Relaxed structures from a DFT study of interstitial Ar in C (Fd-3m)

They can include metastable forms and reference structures, such as a clean host or a free molecule. Learned potentials proposed many of the starting structures, and made any amorphous part.

A periodic cell (ArC128, charge -2), relaxed in HSE06:
129
Lattice="7.1195 -7.1195 0 7.1195 0 7.1195 0 -7.1195 7.1195" pbc="T T T"
C 6.668 -5.783 1.338
C 4.892 -4.005 1.341
C 3.122 -2.232 1.331
C 1.338 -0.444 1.337
C 7.568 -8.453 2.228
C 5.783 -6.678 2.232
C 4.001 -4.896 2.236
C 2.225 -3.114 2.228
C 6.678 -7.561 3.12
C 4.895 -5.786 3.121
C 8.452 -5.792 3.125
C 3.117 -4.004 3.12
C 6.675 -4.006 3.121
C 1.347 -2.222 3.122
C 4.889 -2.226 3.117
C 3.076 -0.477 3.138
C 7.612 -10.195 4.004
C 9.317 -8.48 4.012
C 5.798 -8.442 4.012
C 4.006 -6.678 4.01
C 7.561 -6.682 4.014
C 2.228 -4.89 4.012
C 5.784 -4.896 4.009
C 3.999 -3.117 4.009
C 10.841 -6.927 4.256
C 6.717 -9.293 4.927
C 4.901 -7.566 4.895
C 8.426 -7.587 4.921
C 3.116 -5.786 4.894
C 6.677 -5.786 4.897
C 1.362 -3.991 4.909
C 4.896 -4.005 4.894
C 8.464 -4.019 4.899
C 3.107 -2.241 4.91
C 6.669 -2.219 4.895
C 4.827 -0.53 4.969
C 10.079 -5.899 5.067
C 7.614 -11.994 5.84
C 9.348 -10.235 5.795
C 5.846 -10.128 5.838
C 4.012 -8.464 5.783
C 11.109 -8.504 5.842
C 7.577 -8.441 5.796
C 2.223 -6.676 5.783
C 5.786 -6.678 5.781
C 4.005 -4.896 5.78
C 7.561 -4.902 5.789
C 5.782 -3.113 5.784
C 9.235 -6.731 5.867
C 10.917 -5.1 5.965
C 6.688 -11.1 6.712
C 4.91 -9.334 6.687
C 8.457 -9.346 6.696
C 3.116 -7.574 6.658
C 6.679 -7.566 6.678
C 10.207 -7.597 6.727
C 1.345 -5.777 6.686
C 4.898 -5.788 6.658
C 8.423 -5.8 6.712
C 11.969 -5.808 6.717
C 10.213 -4.054 6.697
C 3.116 -4.003 6.671
C 6.681 -4.003 6.662
C 4.889 -2.234 6.689
C 8.461 -2.232 6.67
C 6.671 -0.439 6.682
C 9.327 -12.02 7.546
C 11.128 -10.218 7.547
C 3.996 -6.688 7.53
C 5.794 -4.888 7.533
C 7.563 -13.791 7.571
C 5.771 -12.01 7.566
C 4.008 -10.246 7.558
C 7.574 -10.233 7.598
C 2.226 -8.459 7.562
C 5.779 -8.471 7.552
C 9.335 -8.475 7.604
C 12.901 -8.455 7.573
C 7.567 -6.674 7.562
C 11.122 -6.702 7.609
C 9.324 -4.894 7.596
C 7.567 -3.116 7.566
C 4.91 -7.605 8.402
C 3.076 -5.777 8.387
C 6.714 -5.797 8.409
C 4.887 -3.964 8.389
C 8.463 -11.13 8.471
C 10.24 -9.357 8.474
C 6.675 -9.342 8.47
C 8.448 -7.568 8.476
C 12.01 -7.579 8.477
C 10.23 -5.79 8.478
C 8.449 -4.007 8.47
C 6.678 -2.222 8.451
C 11.089 -11.979 9.156
C 5.829 -6.72 9.199
C 9.343 -13.79 9.346
C 12.908 -10.229 9.334
C 4.007 -8.455 9.345
C 7.575 -4.893 9.34
C 7.563 -12.019 9.354
C 9.362 -10.257 9.372
C 5.781 -10.236 9.353
C 7.556 -8.451 9.369
C 11.129 -8.459 9.354
C 9.342 -6.677 9.364
C 4.888 -5.807 9.659
C 10.277 -11.17 10.24
C 12.022 -9.33 10.226
C 10.237 -7.572 10.244
C 6.646 -7.537 10.241
C 8.457 -5.779 10.241
C 6.755 -3.954 10.212
C 8.461 -9.353 10.25
Ar 11.907 -12.731 11.136
C 7.564 -10.239 11.134
C 11.204 -10.229 11.139
C 9.352 -8.466 11.138
C 5.751 -8.449 11.135
C 7.561 -6.642 11.138
C 9.339 -12.056 11.152
C 13.197 -11.682 11.322
C 12.277 -10.834 11.971
C 10.256 -9.369 12.02
C 8.452 -7.563 12.014
C 6.77 -5.711 12.088
C 12.893 -13.778 12.938
C 9.357 -10.255 12.908
C 7.561 -8.452 12.906

A periodic cell (ArC128, charge +2), relaxed in DD-RSH-CAM:
129
Lattice="7.1195 -7.1195 0 7.1195 0 7.1195 0 -7.1195 7.1195" pbc="T T T"
Ar 6.759 -6.725 0.441
C 4.777 -3.929 1.334
C 3.102 -2.232 1.326
C 1.544 -0.468 1.413
C 6.492 -5.217 1.907
C 7.567 -8.413 2.207
C 3.931 -4.887 2.239
C 2.194 -3.112 2.219
C 5.719 -6.58 2.374
C 6.419 -4.096 3.029
C 6.667 -7.534 3.128
C 8.556 -5.86 3.1
C 3.066 -4.002 3.122
C 1.32 -2.218 3.11
C 4.856 -2.221 3.11
C 3.185 -0.482 3.149
C 4.776 -5.791 3.198
C 7.551 -10.236 4.008
C 5.778 -8.455 4.004
C 9.338 -8.46 4.005
C 3.943 -6.7 4.027
C 7.573 -6.672 3.995
C 2.194 -4.906 4.013
C 5.673 -4.906 4.043
C 3.967 -3.119 4.006
C 8.43 -4.042 4.849
C 6.643 -2.309 4.816
C 4.841 -0.47 4.849
C 6.668 -9.348 4.896
C 4.882 -7.576 4.891
C 8.45 -7.568 4.893
C 3.101 -5.8 4.894
C 6.658 -5.784 4.879
C 10.236 -5.799 4.894
C 1.32 -4.014 4.907
C 4.855 -4.015 4.905
C 3.083 -2.235 4.89
C 7.564 -12.037 5.83
C 5.778 -10.242 5.79
C 9.337 -10.239 5.784
C 4.005 -8.471 5.774
C 7.558 -8.462 5.782
C 11.083 -8.472 5.773
C 2.255 -6.693 5.775
C 5.783 -6.687 5.772
C 9.332 -6.68 5.782
C 4.008 -4.903 5.776
C 7.548 -4.909 5.764
C 5.758 -3.15 5.765
C 6.443 -0.719 6.4
C 3.183 -3.978 6.643
C 6.667 -11.118 6.711
C 4.882 -9.354 6.669
C 8.45 -9.351 6.676
C 3.143 -7.581 6.663
C 6.67 -7.577 6.668
C 10.213 -7.572 6.672
C 4.911 -5.794 6.662
C 8.437 -5.794 6.664
C 11.97 -5.775 6.704
C 1.535 -5.712 6.653
C 6.669 -4.018 6.658
C 10.198 -4.008 6.66
C 4.838 -2.278 6.654
C 8.442 -2.241 6.663
C 9.512 -11.933 7.505
C 3.945 -10.219 7.545
C 12.801 -8.564 7.524
C 7.553 -3.123 7.55
C 7.573 -10.25 7.572
C 11.127 -10.244 7.556
C 2.257 -8.469 7.552
C 5.783 -8.473 7.558
C 9.332 -8.463 7.564
C 4.046 -6.689 7.556
C 7.553 -6.687 7.558
C 11.083 -6.67 7.575
C 5.792 -4.903 7.556
C 9.313 -4.899 7.556
C 5.724 -11.876 7.665
C 8.269 -13.443 7.914
C 8.555 -11.144 8.385
C 10.234 -9.352 8.446
C 6.675 -5.795 8.45
C 4.918 -4.003 8.449
C 8.435 -4.009 8.449
C 6.672 -2.222 8.425
C 6.659 -9.366 8.46
C 4.911 -7.582 8.451
C 8.437 -7.58 8.45
C 11.962 -7.542 8.472
C 3.224 -5.784 8.462
C 10.191 -5.785 8.459
C 7.931 -12.401 8.962
C 9.359 -10.258 9.334
C 5.674 -10.202 9.338
C 12.908 -10.228 9.343
C 4.009 -8.469 9.342
C 7.548 -8.481 9.335
C 5.792 -6.688 9.341
C 9.313 -6.689 9.345
C 7.552 -4.902 9.343
C 9.515 -13.86 9.432
C 11.173 -12.011 9.352
C 11.104 -8.458 9.354
C 10.254 -11.135 10.229
C 8.43 -9.396 10.203
C 12.015 -9.343 10.232
C 6.669 -7.586 10.227
C 10.196 -7.585 10.237
C 4.918 -5.795 10.242
C 8.435 -5.795 10.235
C 6.675 -4.007 10.236
C 7.525 -10.341 11.024
C 11.13 -13.808 11.122
C 9.36 -12.03 11.106
C 12.909 -12.021 11.135
C 11.126 -10.242 11.122
C 5.759 -8.479 11.095
C 9.317 -8.491 11.114
C 7.553 -6.694 11.121
C 12.016 -11.133 12.021
C 10.224 -9.361 12.004
C 8.442 -7.582 12.002
C 6.673 -5.818 12.022
C 12.808 -13.837 12.805
C 7.559 -8.532 12.831
C 11.107 -12.011 12.908
C 9.318 -10.251 12.874

A periodic cell (ArC128, charge +1, net moment 1 μB), relaxed in DD-RSH-CAM:
129
Lattice="7.1195 -7.1195 0 7.1195 0 7.1195 0 -7.1195 7.1195" pbc="T T T"
C 6.71 -5.782 1.335
C 3.114 -2.22 1.342
C 1.346 -0.445 1.334
C 4.987 -3.888 1.403
C 7.57 -8.455 2.222
C 5.83 -6.67 2.223
C 2.215 -3.105 2.223
C 4.211 -4.616 2.501
C 6.688 -7.564 3.116
C 8.465 -5.783 3.117
C 6.714 -3.986 3.131
C 1.332 -2.221 3.116
C 4.909 -2.201 3.127
C 3.116 -0.443 3.114
C 4.987 -5.714 3.23
C 3.108 -3.949 3.168
C 7.555 -10.231 4.005
C 9.343 -8.453 4.003
C 5.78 -8.448 3.999
C 7.57 -6.671 4.006
C 4.01 -6.638 4.004
C 2.215 -4.894 4.012
C 4.006 -3.079 4.038
C 5.846 -4.872 4.065
C 6.669 -9.343 4.894
C 4.892 -7.558 4.887
C 8.451 -7.566 4.891
C 3.114 -5.775 4.898
C 6.689 -5.778 4.907
C 10.233 -5.791 4.89
C 1.332 -4 4.896
C 4.909 -3.991 4.916
C 8.465 -4.005 4.899
C 3.118 -2.223 4.894
C 6.688 -2.222 4.895
C 4.908 -0.455 4.874
C 11.124 -8.487 5.749
C 7.57 -12.014 5.782
C 5.78 -10.237 5.789
C 9.343 -10.233 5.784
C 4.004 -8.453 5.784
C 7.555 -8.454 5.782
C 2.23 -6.672 5.783
C 5.775 -6.671 5.78
C 9.333 -6.672 5.774
C 4.004 -4.887 5.788
C 7.541 -4.894 5.767
C 5.788 -3.113 5.786
C 10.227 -7.617 6.62
C 8.376 -5.783 6.625
C 12.1 -5.85 6.565
C 6.688 -11.121 6.672
C 4.892 -9.349 6.678
C 8.451 -9.346 6.671
C 3.118 -7.563 6.673
C 6.65 -7.571 6.666
C 1.346 -5.783 6.672
C 4.889 -5.783 6.673
C 3.116 -4.003 6.674
C 6.666 -4.002 6.673
C 10.234 -4.034 6.704
C 4.908 -2.243 6.662
C 8.465 -2.228 6.677
C 6.712 -0.459 6.658
C 11.321 -6.943 7.294
C 12.963 -8.509 7.545
C 9.152 -4.84 7.508
C 7.584 -13.798 7.558
C 5.83 -12.013 7.566
C 9.348 -12.012 7.563
C 4.01 -10.233 7.598
C 7.57 -10.23 7.566
C 11.123 -10.236 7.559
C 2.23 -8.454 7.565
C 5.775 -8.456 7.566
C 9.333 -8.463 7.564
C 4.001 -6.673 7.563
C 7.512 -6.686 7.551
C 5.77 -4.891 7.562
C 7.543 -3.098 7.565
C 10.233 -9.346 8.446
C 12.1 -7.671 8.387
C 9.579 -5.808 8.429
C 6.689 -2.235 8.449
C 8.465 -11.12 8.454
C 6.689 -9.329 8.458
C 4.889 -7.563 8.454
C 8.376 -7.612 8.453
C 3.117 -5.783 8.454
C 6.646 -5.783 8.454
Ar 11.082 -5.77 8.466
C 4.888 -4.002 8.453
C 8.38 -3.959 8.455
C 9.348 -13.793 9.344
C 7.585 -12.006 9.35
C 11.121 -12.012 9.344
C 9.35 -10.231 9.343
C 12.895 -10.229 9.342
C 7.541 -8.469 9.343
C 11.128 -8.452 9.31
C 4.004 -8.449 9.349
C 5.77 -6.674 9.345
C 5.847 -10.172 9.364
C 9.152 -6.73 9.395
C 7.515 -4.881 9.356
C 10.237 -11.122 10.234
C 8.465 -9.338 10.231
C 12.011 -9.336 10.229
C 6.666 -7.564 10.235
C 10.234 -7.532 10.202
C 4.888 -5.783 10.234
C 6.651 -3.996 10.241
C 8.38 -5.782 10.277
C 11.123 -13.798 11.12
C 9.35 -12.013 11.125
C 12.895 -12.014 11.127
C 7.589 -10.224 11.132
C 11.123 -10.232 11.124
C 5.788 -8.451 11.123
C 9.355 -8.444 11.115
C 7.543 -6.672 11.139
C 12.011 -11.127 12.02
C 10.242 -9.343 12.013
C 8.465 -7.56 12.009
C 6.689 -5.787 12.001
C 12.962 -13.812 12.847
C 11.128 -12.046 12.903
C 9.355 -10.241 12.912
C 7.588 -8.46 12.896

A periodic cell (ArC128), relaxed in DD-RSH-CAM:
129
Lattice="7.1195 -7.1195 0 7.1195 0 7.1195 0 -7.1195 7.1195" pbc="T T T"
C 6.676 -5.783 1.323
C 4.921 -4.024 1.313
C 3.132 -2.268 1.283
C 1.27 -0.433 1.279
C 7.528 -8.466 2.204
C 5.781 -6.673 2.213
C 4.016 -4.897 2.209
C 2.229 -3.115 2.221
C 5 -2.331 3.033
C 6.658 -7.565 3.105
C 9.592 -7.56 3.11
C 4.9 -5.783 3.104
C 8.389 -5.739 3.092
C 3.127 -4.005 3.097
C 6.7 -4.017 3.099
C 1.271 -2.271 3.117
C 7.549 -10.253 3.992
C 5.782 -8.457 3.996
C 9.152 -8.506 4.046
C 4.013 -6.674 3.996
C 7.527 -6.665 4.005
C 2.242 -4.891 3.994
C 5.787 -4.891 3.993
C 4.02 -3.109 3.96
C 3.117 -2.189 4.849
C 6.675 -9.347 4.887
C 4.9 -7.566 4.886
C 8.389 -7.578 4.931
C 3.129 -5.784 4.886
C 6.663 -5.779 4.89
C 10.252 -5.743 4.926
C 1.355 -4 4.882
C 4.902 -3.997 4.879
C 8.467 -4.006 4.885
C 6.7 -2.226 4.885
C 5 -0.373 4.991
C 7.601 -12.007 5.782
C 5.798 -10.234 5.773
C 9.365 -10.224 5.764
C 4.016 -8.46 5.773
C 7.548 -8.452 5.793
C 11.14 -8.419 5.769
C 2.242 -6.676 5.778
C 5.787 -6.677 5.779
C 9.349 -6.682 5.775
C 4.015 -4.894 5.776
C 7.569 -4.895 5.775
C 5.793 -3.11 5.769
C 4.921 -9.357 6.646
C 6.699 -11.125 6.665
C 8.474 -9.342 6.659
C 3.127 -7.573 6.665
C 6.7 -7.571 6.653
C 10.246 -7.557 6.664
C 1.355 -5.788 6.67
C 4.902 -5.791 6.673
C 8.467 -5.785 6.663
C 12.04 -5.773 6.684
C 3.131 -4.005 6.665
C 6.682 -4.005 6.665
C 10.253 -4.005 6.665
C 4.902 -2.22 6.656
C 8.467 -2.226 6.666
C 6.7 -0.44 6.676
C 7.549 -13.798 7.536
C 4.016 -10.266 7.523
C 7.601 -10.242 7.548
C 5.857 -8.471 7.497
C 5.798 -12.016 7.556
C 9.366 -12.025 7.565
C 11.134 -10.236 7.553
C 9.362 -8.454 7.551
C 12.907 -8.453 7.55
C 2.229 -8.449 7.555
C 4.021 -6.71 7.56
C 7.583 -6.677 7.551
C 11.136 -6.67 7.556
C 5.793 -4.901 7.56
C 9.356 -4.894 7.553
C 7.569 -3.115 7.555
C 4.999 -7.637 8.339
C 8.474 -11.13 8.447
C 6.726 -9.362 8.427
C 10.249 -9.346 8.443
C 8.478 -7.565 8.441
C 12.019 -7.564 8.443
C 6.7 -5.785 8.444
C 10.248 -5.784 8.443
C 8.467 -4.004 8.444
C 6.663 -2.231 8.439
C 3.117 -5.821 8.48
C 4.902 -4.014 8.45
C 4.244 -8.727 9.063
C 9.152 -13.744 9.283
C 7.548 -11.996 9.338
C 5.858 -10.292 9.318
C 9.362 -10.239 9.335
C 12.907 -10.239 9.336
C 7.597 -8.461 9.329
C 11.133 -8.456 9.334
C 5.838 -6.68 9.339
C 9.36 -6.674 9.333
C 7.583 -4.892 9.336
C 11.14 -12.021 9.37
C 10.246 -11.126 10.232
C 8.478 -9.348 10.224
C 12.02 -9.347 10.225
Ar 3.93 -7.564 10.225
C 6.721 -7.565 10.224
C 10.248 -7.565 10.224
C 8.478 -5.782 10.225
C 6.7 -3.993 10.231
C 5.001 -5.68 10.297
C 9.349 -12.015 11.108
C 12.978 -11.957 11.131
C 7.583 -10.238 11.112
C 11.136 -10.233 11.12
C 5.838 -8.45 11.11
C 9.36 -8.456 11.116
C 7.597 -6.669 11.12
C 11.366 -13.522 11.386
C 12.04 -11.106 12.016
C 10.248 -9.346 12.005
C 8.478 -7.564 12.008
C 6.726 -5.768 12.022
C 11.136 -11.984 12.925
C 9.356 -10.236 12.895
C 7.583 -8.453 12.898
C 12.977 -13.778 12.952

A periodic cell (ArC128, charge -1, net moment 1 μB), relaxed in DD-RSH-CAM:
129
Lattice="7.1195 -7.1195 0 7.1195 0 7.1195 0 -7.1195 7.1195" pbc="T T T"
C 6.71 -5.783 1.334
C 3.116 -2.225 1.341
C 1.347 -0.448 1.334
C 4.988 -3.898 1.407
C 7.572 -8.456 2.223
C 5.821 -6.663 2.214
C 2.217 -3.114 2.218
C 4.239 -4.619 2.497
C 6.689 -7.561 3.113
C 8.467 -5.782 3.118
C 6.716 -3.986 3.131
C 1.338 -2.223 3.116
C 4.908 -2.206 3.126
C 3.118 -0.445 3.115
C 4.988 -5.709 3.22
C 3.118 -3.967 3.15
C 7.558 -10.231 4.005
C 9.343 -8.453 4.005
C 5.782 -8.447 3.998
C 7.572 -6.671 4.007
C 4.011 -6.639 3.995
C 2.217 -4.899 4.003
C 4.001 -3.084 4.033
C 5.845 -4.878 4.061
C 6.672 -9.342 4.894
C 4.891 -7.556 4.885
C 8.458 -7.564 4.894
C 3.116 -5.776 4.892
C 6.688 -5.776 4.905
C 10.236 -5.789 4.896
C 1.339 -4.001 4.894
C 4.908 -3.991 4.912
C 8.463 -4.008 4.901
C 3.122 -2.223 4.894
C 6.688 -2.223 4.894
C 4.908 -0.455 4.876
C 7.572 -12.013 5.78
C 5.782 -10.238 5.79
C 9.343 -10.231 5.783
C 4.004 -8.454 5.782
C 7.558 -8.454 5.783
C 11.121 -8.481 5.755
C 2.231 -6.671 5.779
C 5.776 -6.673 5.779
C 9.336 -6.666 5.785
C 4.004 -4.888 5.785
C 7.535 -4.899 5.763
C 5.786 -3.114 5.785
C 10.238 -7.598 6.638
C 12.107 -5.856 6.567
C 8.374 -5.772 6.625
C 6.689 -11.124 6.675
C 4.891 -9.352 6.68
C 8.458 -9.342 6.673
C 3.118 -7.565 6.671
C 6.65 -7.572 6.665
C 1.347 -5.783 6.67
C 4.89 -5.782 6.672
C 3.118 -4.001 6.673
C 6.663 -4.002 6.672
C 10.239 -4.04 6.711
C 4.909 -2.24 6.662
C 8.463 -2.23 6.678
C 6.716 -0.46 6.657
C 11.361 -6.947 7.29
C 12.965 -8.509 7.549
C 9.117 -4.858 7.528
C 7.587 -13.797 7.559
C 5.82 -12.022 7.574
C 9.349 -12.011 7.562
C 4.011 -10.241 7.597
C 7.572 -10.229 7.565
C 11.124 -10.233 7.56
C 2.231 -8.457 7.565
C 5.776 -8.458 7.563
C 9.337 -8.452 7.571
C 4.002 -6.674 7.562
C 7.515 -6.686 7.551
C 5.771 -4.892 7.563
C 7.536 -3.093 7.57
C 10.235 -9.34 8.448
C 12.108 -7.668 8.381
C 9.524 -5.788 8.448
C 8.376 -3.955 8.445
C 6.688 -2.234 8.447
C 8.466 -11.118 8.454
C 6.688 -9.332 8.46
C 4.89 -7.564 8.454
C 8.375 -7.611 8.464
C 3.117 -5.783 8.454
C 6.651 -5.783 8.454
Ar 11.05 -5.783 8.453
C 4.889 -4.001 8.454
C 9.35 -13.794 9.345
C 7.587 -12.008 9.349
C 11.122 -12.011 9.345
C 9.35 -10.228 9.342
C 12.896 -10.227 9.344
C 4.005 -8.451 9.348
C 7.535 -8.473 9.338
C 11.131 -8.444 9.31
C 5.771 -6.673 9.344
C 5.845 -10.176 9.359
C 9.117 -6.708 9.38
C 7.516 -4.88 9.357
C 10.238 -11.12 10.236
C 8.463 -9.336 10.229
C 12.01 -9.334 10.227
C 6.663 -7.564 10.235
C 10.239 -7.526 10.197
C 4.89 -5.783 10.236
C 6.651 -3.994 10.242
C 8.375 -5.792 10.282
C 11.124 -13.797 11.122
C 9.351 -12.013 11.128
C 12.896 -12.012 11.129
C 7.591 -10.225 11.131
C 11.123 -10.231 11.126
C 5.786 -8.451 11.122
C 9.357 -8.438 11.109
C 7.536 -6.667 11.144
C 12.01 -11.129 12.023
C 10.236 -9.342 12.013
C 8.463 -7.558 12.007
C 6.688 -5.789 12.003
C 12.965 -13.807 12.847
C 11.131 -12.046 12.912
C 9.357 -10.247 12.918
C 7.591 -8.46 12.896

A periodic cell (ArC128, charge -2), relaxed in DD-RSH-CAM:
129
Lattice="7.1195 -7.1195 0 7.1195 0 7.1195 0 -7.1195 7.1195" pbc="T T T"
C 6.668 -5.781 1.338
C 4.892 -4.004 1.342
C 3.123 -2.232 1.333
C 1.34 -0.444 1.339
C 7.567 -8.453 2.229
C 5.784 -6.678 2.232
C 4 -4.897 2.235
C 2.224 -3.115 2.228
C 6.677 -7.56 3.122
C 4.896 -5.787 3.12
C 8.453 -5.79 3.125
C 3.117 -4.005 3.119
C 6.675 -4.005 3.121
C 1.348 -2.222 3.122
C 4.889 -2.226 3.118
C 3.077 -0.478 3.139
C 7.611 -10.195 4.002
C 9.317 -8.479 4.011
C 5.796 -8.444 4.011
C 4.005 -6.679 4.009
C 7.561 -6.68 4.013
C 2.228 -4.89 4.012
C 5.784 -4.896 4.009
C 4 -3.119 4.009
C 10.846 -6.924 4.251
C 6.716 -9.294 4.925
C 4.901 -7.565 4.895
C 8.427 -7.586 4.919
C 3.117 -5.787 4.894
C 6.676 -5.786 4.899
C 1.361 -3.992 4.908
C 4.897 -4.006 4.895
C 8.464 -4.019 4.901
C 3.109 -2.241 4.909
C 6.669 -2.219 4.895
C 4.826 -0.531 4.968
C 10.079 -5.9 5.065
C 7.613 -11.995 5.84
C 9.348 -10.235 5.792
C 5.845 -10.128 5.837
C 4.013 -8.463 5.784
C 11.109 -8.503 5.842
C 7.578 -8.442 5.793
C 2.223 -6.675 5.784
C 5.785 -6.678 5.782
C 4.004 -4.895 5.779
C 7.562 -4.904 5.79
C 5.782 -3.113 5.786
C 9.237 -6.729 5.866
C 10.912 -5.103 5.969
C 6.687 -11.101 6.71
C 4.912 -9.334 6.688
C 8.458 -9.347 6.696
C 3.117 -7.572 6.66
C 6.682 -7.567 6.676
C 10.208 -7.594 6.726
C 1.344 -5.777 6.686
C 4.898 -5.786 6.657
C 8.425 -5.802 6.712
C 11.971 -5.81 6.718
C 10.212 -4.052 6.699
C 3.115 -4.002 6.67
C 6.679 -4.006 6.663
C 4.888 -2.233 6.689
C 8.46 -2.232 6.671
C 6.671 -0.439 6.683
C 9.326 -12.02 7.545
C 11.129 -10.217 7.546
C 3.997 -6.686 7.532
C 5.793 -4.889 7.536
C 7.563 -13.792 7.574
C 5.769 -12.009 7.567
C 4.007 -10.244 7.559
C 7.574 -10.234 7.596
C 2.227 -8.459 7.562
C 5.78 -8.471 7.55
C 9.337 -8.475 7.602
C 12.901 -8.455 7.575
C 7.567 -6.673 7.561
C 11.121 -6.701 7.609
C 9.324 -4.895 7.595
C 7.565 -3.117 7.566
C 4.912 -7.605 8.402
C 3.077 -5.775 8.387
C 6.714 -5.799 8.408
C 4.884 -3.964 8.389
C 8.463 -11.13 8.471
C 10.241 -9.357 8.475
C 6.676 -9.342 8.469
C 8.449 -7.568 8.474
C 12.01 -7.579 8.477
C 10.229 -5.79 8.477
C 8.448 -4.008 8.47
C 6.678 -2.223 8.452
C 11.089 -11.978 9.156
C 5.829 -6.72 9.197
C 9.344 -13.789 9.348
C 12.907 -10.23 9.336
C 4.008 -8.455 9.345
C 7.574 -4.895 9.341
C 7.562 -12.019 9.355
C 9.361 -10.258 9.373
C 5.78 -10.234 9.353
C 7.556 -8.451 9.368
C 11.129 -8.459 9.355
C 9.342 -6.678 9.364
C 4.891 -5.804 9.657
C 10.277 -11.17 10.242
C 12.021 -9.333 10.228
C 10.236 -7.573 10.244
C 6.647 -7.536 10.241
C 8.457 -5.78 10.241
C 6.754 -3.954 10.214
C 8.461 -9.352 10.25
Ar 11.91 -12.734 11.132
C 7.564 -10.238 11.133
C 11.201 -10.229 11.14
C 9.351 -8.467 11.139
C 5.751 -8.448 11.135
C 7.562 -6.641 11.14
C 9.339 -12.055 11.153
C 13.194 -11.686 11.319
C 12.278 -10.836 11.97
C 10.255 -9.367 12.022
C 8.453 -7.563 12.015
C 6.769 -5.71 12.089
C 12.893 -13.778 12.939
C 9.357 -10.254 12.909
C 7.559 -8.452 12.907

A periodic cell (ArC128), relaxed in HSE06:
129
Lattice="7.1195 -7.1195 0 7.1195 0 7.1195 0 -7.1195 7.1195" pbc="T T T"
C 6.721 -5.784 1.345
C 1.358 -0.448 1.345
C 5 -3.899 1.416
C 3.127 -2.225 1.353
C 7.583 -8.457 2.233
C 5.838 -6.67 2.231
C 2.229 -3.114 2.229
C 4.246 -4.62 2.508
C 6.7 -7.564 3.125
C 8.477 -5.784 3.128
C 6.726 -3.987 3.142
C 1.348 -2.225 3.126
C 4.921 -2.205 3.137
C 3.128 -0.446 3.126
C 5 -5.713 3.231
C 3.132 -3.961 3.167
C 7.569 -10.233 4.014
C 9.356 -8.455 4.016
C 5.793 -8.449 4.009
C 7.583 -6.672 4.018
C 4.021 -6.639 4.009
C 2.229 -4.9 4.015
C 4.016 -3.083 4.046
C 5.858 -4.877 4.073
C 6.682 -9.344 4.904
C 4.902 -7.558 4.896
C 8.467 -7.565 4.906
C 3.127 -5.776 4.904
C 6.7 -5.779 4.916
C 10.246 -5.792 4.905
C 1.348 -4.003 4.904
C 4.921 -3.992 4.923
C 8.474 -4.007 4.91
C 3.133 -2.224 4.905
C 6.699 -2.224 4.904
C 4.921 -0.456 4.886
C 7.583 -12.015 5.791
C 5.793 -10.239 5.8
C 9.356 -10.232 5.793
C 4.015 -8.455 5.793
C 7.569 -8.454 5.794
C 11.136 -8.485 5.763
C 2.243 -6.673 5.791
C 5.787 -6.673 5.79
C 9.349 -6.668 5.794
C 4.016 -4.888 5.796
C 7.548 -4.897 5.775
C 5.799 -3.115 5.795
C 10.251 -7.606 6.643
C 12.12 -5.856 6.578
C 8.389 -5.772 6.637
C 6.7 -11.123 6.684
C 4.902 -9.352 6.69
C 8.467 -9.343 6.684
C 3.129 -7.565 6.683
C 6.663 -7.57 6.678
C 1.358 -5.784 6.681
C 4.9 -5.783 6.683
C 3.128 -4.003 6.683
C 6.676 -4.002 6.682
C 10.236 -4.04 6.72
C 4.921 -2.243 6.672
C 8.475 -2.23 6.687
C 6.726 -0.462 6.667
C 11.368 -6.948 7.301
C 9.151 -4.842 7.521
C 7.596 -13.799 7.568
C 5.838 -12.018 7.578
C 9.36 -12.012 7.573
C 4.02 -10.24 7.609
C 7.583 -10.23 7.576
C 11.136 -10.235 7.569
C 2.242 -8.457 7.575
C 5.787 -8.458 7.576
C 9.349 -8.454 7.58
C 12.978 -8.512 7.557
C 4.013 -6.675 7.573
C 7.527 -6.685 7.563
C 5.782 -4.892 7.573
C 7.549 -3.096 7.577
C 12.121 -7.67 8.393
C 8.478 -11.12 8.464
C 6.7 -9.332 8.469
C 10.246 -9.343 8.456
C 4.9 -7.566 8.465
C 8.389 -7.61 8.476
C 3.128 -5.784 8.464
C 6.658 -5.784 8.464
C 9.59 -5.788 8.46
Ar 11.05 -5.785 8.464
C 4.9 -4.002 8.463
C 8.39 -3.958 8.453
C 6.7 -2.236 8.459
C 11.14 -8.448 9.319
C 9.36 -13.795 9.355
C 7.596 -12.008 9.36
C 11.133 -12.013 9.355
C 5.858 -10.176 9.372
C 9.362 -10.23 9.353
C 12.907 -10.229 9.353
C 4.016 -8.452 9.36
C 7.549 -8.473 9.351
C 5.782 -6.676 9.356
C 9.151 -6.726 9.406
C 7.528 -4.883 9.365
C 10.249 -11.122 10.245
C 8.475 -9.338 10.241
C 12.021 -9.335 10.239
C 6.676 -7.566 10.246
C 10.236 -7.528 10.209
C 4.9 -5.785 10.246
C 6.663 -3.998 10.25
C 8.389 -5.795 10.29
C 11.136 -13.799 11.132
C 9.362 -12.014 11.137
C 12.907 -12.015 11.139
C 7.601 -10.226 11.141
C 11.134 -10.232 11.135
C 5.799 -8.453 11.133
C 9.366 -8.443 11.124
C 7.549 -6.671 11.152
C 12.021 -11.129 12.033
C 10.25 -9.344 12.024
C 8.475 -7.561 12.018
C 6.7 -5.789 12.012
C 12.978 -13.811 12.855
C 11.14 -12.049 12.92
C 9.366 -10.244 12.924
C 7.601 -8.461 12.906
